Orthorhombic Mn3Co from first principles

This crystal was built from Mn3Fe (Pmmm) by replacing Fe by Co.

Method
The geometry is from PBEsol (our DFT code, 420 eV cutoff) under symmetry constraints. Single-point runs followed with PBEsol+SOC (VASP). Values from the machine-learned potential MACE-MPA-0 and SOGGA (VASP) follow a separate relaxation.

Computing times, on virtual CPUs of a shared Intel Xeon server
Method | k-points | One run
PBEsol (our DFT code) | 16×11×8 | 95 s on 1 CPU
PBEsol+SOC (VASP) | 16×11×8 | not given
SOGGA (VASP) | 16×11×8 | not given
RPA@PBEsol (VASP) | n/a | not given
MACE-MPA-0 | n/a | under 1 s on 1 CPU
PBEsol+DMFT (w2dynamics) | 22×16×12 | not given
One run is the wall time to compute the 4-atom cell from scratch, at fixed geometry with those k-points, plus any analysis of its bands, orbitals and charges, which differs between methods. The RPA's time for a cell covers about twenty starts of its program, on the primitive cell and several k-meshes, which count as one run. DMFT's k-points and times are for primitive cells, which can have fewer atoms, and one run covers its bands and all the iterations of its loop.

The formation energy's elemental references include antiferromagnetic fcc Mn. The Fermi velocity is from interpolated bands, which at times puts it 10 to 20% too low. SOGGA is a GGA for solids, which keeps the gradient expansion to second order. The density of states is a broadened average over interpolated bands, and can be 20% or more from the value at the Fermi level itself. The spins were started parallel, and another order may lie lower.

Structure
data_Mn3Co
_symmetry_space_group_name_H-M 'Pmmm'
_symmetry_Int_Tables_number 47
_cell_length_a 2.451
_cell_length_b 3.449
_cell_length_c 4.919
_cell_angle_alpha 90
_cell_angle_beta 90
_cell_angle_gamma 90
loop_
_atom_site_label
_atom_site_fract_x
_atom_site_fract_y
_atom_site_fract_z
Mn1 0 0 0
Mn2 0.5 0.5 0.2519
Co1 0 0 0.5

Properties
Formation energy (eV/atom): MACE-MPA-0 gives −0.021, SOGGA gives 0.001
Volume per atom (Å³): MACE-MPA-0 gives 10.97, SOGGA gives 10.13
Bulk modulus (GPa): MACE-MPA-0 gives 108
Density of states at E_F (states/eV per atom): PBEsol+SOC gives 1.54, SOGGA gives 1.45
Mean Fermi velocity (10⁵ m/s): SOGGA gives 2.6

The force field MEAM disagrees on the bulk modulus, giving 154 GPa. r2SCAN in our DFT code has no result, as its relaxation didn't settle in 14 steps. The hybrid HSE06 in our DFT code has no result, as it relaxes the parent to another structure. Dynamical mean-field theory (PBEsol+DMFT in w2dynamics; U = 7.3 eV and J = 0.88 eV on Co d; U = 6 eV and J = 0.76 eV on Mn d) describes the paramagnet at 600 K. Such results depend on U and J. The paramagnet is a Fermi liquid. It has a mass enhancement of 1.9 and unscreened d moments of up to 0.8 μB.

Stability
At 0 K, PBEsol finds no imaginary vibration at the zone centre. The RPA's numerical error is about 5 meV per atom in a crystal with a clear gap and 15 in one without (40 in a magnetic metal), or at times three times that, so it doesn't resolve smaller differences. Its formation energies count from magnetic elements whose own energies can be 0.1 to 0.2 eV per atom off. In RPA@PBEsol (VASP), at the PBEsol geometry and so with some strain energy, this crystal's formation energy from the elements is 0.088 eV/atom.